Re3Pt12Co (P4/mmm)

This crystal was built from Mn3Pt12Cu (P4/mmm) by replacing Mn by Re, then replacing Cu by Co.

Method
Structure relaxed by r2SCAN in a DFT program. Relaxed separately: the hybrid HSE06 and PBEsol.

Computing times, on virtual CPUs of a shared AMD EPYC server
Method | k-points | One run
r2SCAN | 8×8×2 | 2 min on 2 CPUs
PBEsol | 8×8×2 | 78 s on 2 CPUs
r2SCAN+rVV10 | 8×8×2 | 94 s on 2 CPUs
HSE06 | 8×8×2 | 2.4 min on 16 CPUs
PBEsol+DMFT (w2dynamics) | 10×10×2 | not given
One run is the wall time to compute the 16-atom cell from scratch, at fixed geometry with those k-points, plus any analysis of its bands, orbitals and charges, which differs between methods. DMFT's k-points and times are for primitive cells, which can have fewer atoms, and one run covers its bands and all the iterations of its loop.

r2SCAN tends to overstate a metal's moments. HSE06 tends to make a metal's bands too wide and its moments too large, so a GGA is often nearer to measurement. The density of states is a broadened average over interpolated bands, and can be 20% or more from the value at the Fermi level itself. The spins were started parallel, and another order may lie lower.

Properties
Formation energy (eV/atom): r2SCAN gives 0.028, PBEsol gives 0.045
Spin moment per atom (μB): r2SCAN gives 0.49, HSE06 gives 0.65, PBEsol gives 0.15
Volume per atom (Å³): r2SCAN gives 15.01, PBEsol gives 14.65
Density of states within 0.4 eV of E_F (states/eV per atom): r2SCAN gives 0.95, HSE06 gives 0.58, PBEsol gives 1.27

It has no band gap in r2SCAN, and the states at the Fermi level are mainly Pt d and Re d. It has none in HSE06 either. Dynamical mean-field theory (PBEsol+DMFT in w2dynamics; U = 7.3 eV and J = 0.88 eV on Co d) describes the paramagnet at 600 K. Such results depend on U and J. The paramagnet is a metal whose carriers scatter off the localised d electrons of Co, so no mass enhancement is given. It has unscreened d moments of up to 1.8 μB.

Stability
At 0 K, the machine-learned potential PET-OMat-S finds no imaginary vibration in a supercell of 64 atoms. In r2SCAN it is unstable against its elements.

Structure
The crystal is tetragonal (P4/mmm). Its primitive cell in extended XYZ format, in Å:
16
Lattice="0 3.9335 0 0 0 3.9335 15.5204 0 0" pbc="T T T"
Re 0 0 0
Re 3.969 0 0
Re 11.552 0 0
Co 7.76 0 0
Pt 0 1.967 1.967
Pt 7.76 1.967 1.967
Pt 3.914 1.967 1.967
Pt 11.606 1.967 1.967
Pt 1.976 0 1.967
Pt 13.545 0 1.967
Pt 1.976 1.967 0
Pt 13.545 1.967 0
Pt 5.84 0 1.967
Pt 9.681 0 1.967
Pt 5.84 1.967 0
Pt 9.681 1.967 0